Relaxed structures: InGa5P6

In InGa5P6, every P atom was replaced by N, As or Sb. Each began in the structure of InGa5P6, and the atoms and the lattice relaxed within its symmetry.

InGa5P6 (P3m1), relaxed in HSE06:
{"group": "P3m1", "cell": {"a": 3.902, "c": 19.338}, "sites": [["Ga", "1b", "1/3", "2/3", 0.0033], ["Ga", "1b", "1/3", "2/3", 0.3301], ["Ga", "1c", "2/3", "1/3", 0.1667], ["Ga", "1c", "2/3", "1/3", 0.4932], ["Ga", "1c", "2/3", "1/3", 0.84], ["In", "1b", "1/3", "2/3", 0.6678], ["P", "1b", "1/3", "2/3", 0.1263], ["P", "1b", "1/3", "2/3", 0.4531], ["P", "1b", "1/3", "2/3", 0.7996], ["P", "1c", "2/3", "1/3", 0.2897], ["P", "1c", "2/3", "1/3", 0.6154], ["P", "1c", "2/3", "1/3", 0.9629]]}

InGa5N6 (P3m1), relaxed in HSE06:
{"group": "P3m1", "cell": {"a": 3.239, "c": 15.878}, "sites": [["Ga", "1b", "1/3", "2/3", 0.0046], ["Ga", "1b", "1/3", "2/3", 0.3285], ["Ga", "1c", "2/3", "1/3", 0.1665], ["Ga", "1c", "2/3", "1/3", 0.4902], ["Ga", "1c", "2/3", "1/3", 0.8427], ["In", "1b", "1/3", "2/3", 0.6669], ["N", "1b", "1/3", "2/3", 0.1274], ["N", "1b", "1/3", "2/3", 0.4512], ["N", "1b", "1/3", "2/3", 0.8035], ["N", "1c", "2/3", "1/3", 0.2893], ["N", "1c", "2/3", "1/3", 0.6116], ["N", "1c", "2/3", "1/3", 0.9655]]}

InGa5As6 (P3m1), relaxed in HSE06:
{"group": "P3m1", "cell": {"a": 4.055, "c": 20.09}, "sites": [["As", "1b", "1/3", "2/3", 0.1262], ["As", "1b", "1/3", "2/3", 0.4534], ["As", "1b", "1/3", "2/3", 0.799], ["As", "1c", "2/3", "1/3", 0.2898], ["As", "1c", "2/3", "1/3", 0.616], ["As", "1c", "2/3", "1/3", 0.9626], ["Ga", "1b", "1/3", "2/3", 0.0031], ["Ga", "1b", "1/3", "2/3", 0.3303], ["Ga", "1c", "2/3", "1/3", 0.1667], ["Ga", "1c", "2/3", "1/3", 0.4937], ["Ga", "1c", "2/3", "1/3", 0.8395], ["In", "1b", "1/3", "2/3", 0.6677]]}

InGa5Sb6 (P3m1), relaxed in HSE06:
{"group": "P3m1", "cell": {"a": 4.374, "c": 21.668}, "sites": [["Ga", "1b", "1/3", "2/3", 0.0027], ["Ga", "1b", "1/3", "2/3", 0.3306], ["Ga", "1c", "2/3", "1/3", 0.1666], ["Ga", "1c", "2/3", "1/3", 0.4944], ["Ga", "1c", "2/3", "1/3", 0.8387], ["In", "1b", "1/3", "2/3", 0.6678], ["Sb", "1b", "1/3", "2/3", 0.126], ["Sb", "1b", "1/3", "2/3", 0.4539], ["Sb", "1b", "1/3", "2/3", 0.7982], ["Sb", "1c", "2/3", "1/3", 0.29], ["Sb", "1c", "2/3", "1/3", 0.6171], ["Sb", "1c", "2/3", "1/3", 0.9621]]}

InGa5As6 (P3m1), held on the lattice of InGa5P6, relaxed in r2SCAN:
{"group": "P3m1", "cell": {"a": 3.893, "c": 19.325}, "sites": [["As", "1b", "1/3", "2/3", 0.1262], ["As", "1b", "1/3", "2/3", 0.4527], ["As", "1b", "1/3", "2/3", 0.8], ["As", "1c", "2/3", "1/3", 0.2894], ["As", "1c", "2/3", "1/3", 0.6145], ["As", "1c", "2/3", "1/3", 0.963], ["Ga", "1b", "1/3", "2/3", 0.0035], ["Ga", "1b", "1/3", "2/3", 0.3299], ["Ga", "1c", "2/3", "1/3", 0.1667], ["Ga", "1c", "2/3", "1/3", 0.4928], ["Ga", "1c", "2/3", "1/3", 0.8402], ["In", "1b", "1/3", "2/3", 0.6691]]}

InGa5As6 (P3m1), held on the lattice of InGa5P6, relaxed in PBEsol:
{"group": "P3m1", "cell": {"a": 3.882, "c": 19.258}, "sites": [["As", "1b", "1/3", "2/3", 0.1263], ["As", "1b", "1/3", "2/3", 0.4528], ["As", "1b", "1/3", "2/3", 0.8], ["As", "1c", "2/3", "1/3", 0.2895], ["As", "1c", "2/3", "1/3", 0.6146], ["As", "1c", "2/3", "1/3", 0.963], ["Ga", "1b", "1/3", "2/3", 0.0034], ["Ga", "1b", "1/3", "2/3", 0.3299], ["Ga", "1c", "2/3", "1/3", 0.1666], ["Ga", "1c", "2/3", "1/3", 0.4927], ["Ga", "1c", "2/3", "1/3", 0.8401], ["In", "1b", "1/3", "2/3", 0.6693]]}

InGa5As6 (P3m1), held on the lattice of InGa5P6, relaxed in HSE06:
{"group": "P3m1", "cell": {"a": 3.902, "c": 19.339}, "sites": [["As", "1b", "1/3", "2/3", 0.1262], ["As", "1b", "1/3", "2/3", 0.453], ["As", "1b", "1/3", "2/3", 0.7997], ["As", "1c", "2/3", "1/3", 0.2896], ["As", "1c", "2/3", "1/3", 0.615], ["As", "1c", "2/3", "1/3", 0.9629], ["Ga", "1b", "1/3", "2/3", 0.0033], ["Ga", "1b", "1/3", "2/3", 0.33], ["Ga", "1c", "2/3", "1/3", 0.1666], ["Ga", "1c", "2/3", "1/3", 0.4929], ["Ga", "1c", "2/3", "1/3", 0.8399], ["In", "1b", "1/3", "2/3", 0.6689]]}
